Orthorhombic MgSn2O5 from first principles

The starting structure is that of MgTi2O5 (Cmc2_1), with Ti replaced by Sn.

Method
Our DFT code relaxed the cell in r2SCAN, with our DFT code's soft PAW datasets, plane waves to 500 eV, Gaussian smearing of 0.02 eV. A copy was also relaxed with PBEsol (our DFT code) and the machine-learned potential SevenNet-l3i5+D3(BJ).

Computing times, on virtual CPUs of a shared Intel Xeon server
Method | k-points | One run
r2SCAN (our DFT code) | 7×7×2 | 2.7 min on 4 CPUs
r2SCAN (VASP) | 7×7×2 | not given
PBEsol (our DFT code) | 7×7×2 | 3.1 min on 2 CPUs
TASK (VASP) | 7×7×2 | not given
r2SCAN+rVV10 (our DFT code) | 7×7×2 | 55 s on 6 CPUs
HSE06 (VASP) | 5×5×2 | not given
SevenNet-l3i5+D3(BJ) | n/a | 1.8 s on 1 CPU
One run is the wall time to compute the 16-atom cell from scratch, at fixed geometry with those k-points, plus any analysis of its bands, orbitals and charges, which differs between methods. Semilocal runs correct the energies, forces and stresses of HSE06 (VASP) for a coarse k-mesh, and a single run's time leaves them out.

Structure
{"space_group": "Cmc21 (No. 36)", "abc_angstrom": [3.933, 10.274, 10.29], "angles": [90, 90, 90], "sites": [["O", "4a", 0, 0.243, 0.2582], ["O", "4a", 0, 0.7065, 0.0728], ["O", "4a", 0, 0.683, 0.4129], ["O", "4a", 0, 0.0426, 0.6163], ["O", "4a", 0, 0.0542, 0.8877], ["Mg", "4a", 0, 0.1419, 0.0654], ["Sn", "4a", 0, 0.1329, 0.44], ["Sn", "4a", 0, 0.1857, 0.7468]]}

Mg has 6 O at 1.97 to 2.39 Å; Sn has 6 O at 1.98 to 2.19 Å.

Properties
Formation energy (eV/atom): r2SCAN gives −2.086, PBEsol gives −1.952, SevenNet-l3i5+D3(BJ) gives −1.959
Bulk modulus (GPa): PBEsol gives 141, SevenNet-l3i5+D3(BJ) gives 135
Shear modulus (GPa): PBEsol gives 61, SevenNet-l3i5+D3(BJ) gives 57

Stability
At 0 K, PBEsol finds no imaginary vibration at the zone centre.